Computed properties of Sn2GeSiO8 (C2)

This crystal was built from Ge3SiO8 (C2; itself made from GeO2 by substitution) by replacing 66.7% of the Ge by Sn in an ordered pattern.

The geometry is from PBE (VASP, 520 eV cutoff) under symmetry constraints. Single-point runs followed with the hybrid PBE0@PBE (GPAW) and LAK (VASP). Values from the machine-learned potential SevenNet-0 follow a separate relaxation.

Computing times, on virtual CPUs of a shared server
Method | k-points | One run
PBE (VASP) | 5×5×3 | not given
LAK (VASP) | 5×5×3 | not given
PBE0@PBE (GPAW) | 3×3×2 | 2 min on 4 CPUs
SevenNet-0 | n/a | under 1 s on 1 CPU
One run is the wall time to compute the 12-atom cell from scratch, at fixed geometry with those k-points, plus any analysis of its bands, orbitals and charges, which differs between methods.

{"space_group": "C2 (No. 5)", "abc_angstrom": [7.41, 7.382, 7.712], "angles": [90, 90.25, 90], "sites": [["O", "4c", 0.0191, 0.1986, 0.6965], ["O", "4c", 0.4738, 0.2968, 0.1775], ["O", "4c", 0.1784, 0.5497, 0.0335], ["O", "4c", 0.1933, 0.4583, 0.4678], ["Si", "2a", 0, 0.6772, 0], ["Ge", "2b", 0, 0.3209, 0.5], ["Sn", "4c", 0.3157, 0.4976, 0.245]]}

Si has 4 O at 1.64 Å; Sn has 4 O at 1.96 to 1.97 Å; Ge has 4 O at 1.77 Å.

Property | Method and value
Band gap (eV) | PBE gives 2.62, PBE0@PBE gives 5.13, LAK gives 3.21
Formation energy (eV/atom) | PBE gives −1.761, SevenNet-0 gives −1.805
Volume per atom (Å³) | PBE gives 17.58, SevenNet-0 gives 17.65
Bulk modulus (GPa) | SevenNet-0 gives 10
Harmonic-mean electron mass (m_e) | PBE gives 0.522, LAK gives 0.474

In PBE the gap is direct; the valence edge is mainly O p; the conduction edge is mainly O p, Sn s and O s. The force field rigid-ion Morse has no result, as it relaxes the crystal to another structure.

At 0 K, SevenNet-0 finds no imaginary vibration in a supercell of 48 atoms.